YCo4Ga8 (I4/mmm)

The starting structure is that of YCr4Al8 (I4/mmm), with Cr replaced by Co, and Al replaced by Ga.

VASP relaxed the atoms and the lattice in PBE, with PBE PAW potentials (Co, Ga_d, Y_sv), a 520 eV cutoff, Gaussian smearing of 0.1 eV and 6×6×6 k-points along the computed cell's own vectors. The spins are collinear and spin–orbit coupling is left out, so no moment has an orbital part. An atom's moment is the part within a sphere round it, so the atoms' moments needn't add up to the cell's.

Computing times, on virtual CPUs of a shared server
Method | k-points | Work | Runs | Total CPU time
PBE (VASP) | 6×6×6 | 1 cell of 13 atoms, relaxed | 6 | 6.7 h
A total includes any relaxation, mostly from another method's geometry, and further runs for band edges, spin states, other properties or references, whose cells and meshes can differ.

The PBE formation energy is against the pure elements, each relaxed by the same method, and has no fitted corrections. In a test on known compounds, such values lay typically 0.05 eV per atom from measured enthalpies, and over 0.18 in one case of ten. It doesn't show whether the crystal is stable against other compounds.

Net spin moment of the 13-atom cell: PBE gives 0.00 μB
Formation energy: PBE gives −0.346 eV/atom
Volume: PBE gives 14.47 Å³ per atom

In PBE the state given has no atom with a moment of 0.1 μB or more, and no gap or one of under 0.1 eV. Its spins started with sizes of 2.5 μB on Co. The crystal was first relaxed from a start with parallel spins, and two other patterns of signs were then tried at that geometry. Both ended with much the same moments as the first. An order that wasn't tried may lie lower. The relaxation kept the symmetry of the atoms and their starting spins. Any distortions of under 0.02 Å were then averaged out.

The crystal is tetragonal, I4/mmm (No. 139), with a = 8.524 Å, c = 5.177 Å. These and the sites are of the conventional cell, and the computed one has 13 atoms.

Element | Site | Position | Spin moment in PBE (μB)
Co | 8f | 1/4, 1/4, 1/4 | 0.00
Ga | 8i | 0, 0.3396, 0 | 0.00
Ga | 8j | 0, 0.2239, 1/2 | 0.00
Y | 2a | 0, 0, 0 | 0.00